Relaxed structures: Cu2NiTi3S8

Biaxial strain was applied to Cu2NiTi3S8 in the (0001) plane. Positive strain is tensile. Indices refer to the conventional cell of the ordered crystal (R-3m). On the cubic axes of the simpler crystal in which Ti and Ni aren't told apart, (0001) is of the type {111}. The atoms and the rest of the lattice relaxed, so that the only stress is the imposed one.

Cu2NiTi3S8 (R-3m), -1.6% biaxial strain in the (0001) plane, spin-polarized, relaxed in PBE (VASP):
{"group": "R-3m", "cell": {"a": 6.88, "c": 17.738}, "sites": [["Cu", "6c", 0, 0, 0.1262], ["Ni", "3b", 0, 0, 0.5], ["S", "6c", 0, 0, 0.254], ["S", "18h", 0.0207, 0.5104, 0.2501], ["Ti", "9e", 0, 0.5, 0]]}

Cu2NiTi3S8 (R-3m), -0.8% biaxial strain in the (0001) plane, spin-polarized, relaxed in PBE (VASP):
{"group": "R-3m", "cell": {"a": 6.936, "c": 17.619}, "sites": [["Cu", "6c", 0, 0, 0.125], ["Ni", "3b", 0, 0, 0.5], ["S", "6c", 0, 0, 0.254], ["S", "18h", 0.0207, 0.5104, 0.2503], ["Ti", "9e", 0, 0.5, 0]]}

Cu2NiTi3S8 (R-3m), +0.8% biaxial strain in the (0001) plane, spin-polarized, relaxed in PBE (VASP):
{"group": "R-3m", "cell": {"a": 7.048, "c": 17.388}, "sites": [["Cu", "6c", 0, 0, 0.1227], ["Ni", "3b", 0, 0, 0.5], ["S", "6c", 0, 0, 0.254], ["S", "18h", 0.0208, 0.5104, 0.2509], ["Ti", "9e", 0, 0.5, 0]]}

Cu2NiTi3S8 (R-3m), +1.6% biaxial strain in the (0001) plane, spin-polarized, relaxed in PBE (VASP):
{"group": "R-3m", "cell": {"a": 7.104, "c": 17.275}, "sites": [["Cu", "6c", 0, 0, 0.1216], ["Ni", "3b", 0, 0, 0.5], ["S", "6c", 0, 0, 0.254], ["S", "18h", 0.0208, 0.5104, 0.2512], ["Ti", "9e", 0, 0.5, 0]]}

Cu2NiTi3S8 (R-3m), +1.6% biaxial strain in the (0001) plane, other dimensions held, spin-polarized, relaxed in PBE (VASP):
{"group": "R-3m", "cell": {"a": 7.104, "c": 17.501}, "sites": [["Cu", "6c", 0, 0, 0.1224], ["Ni", "3b", 0, 0, 0.5], ["S", "6c", 0, 0, 0.2543], ["S", "18h", 0.0214, 0.5107, 0.2514], ["Ti", "9e", 0, 0.5, 0]]}
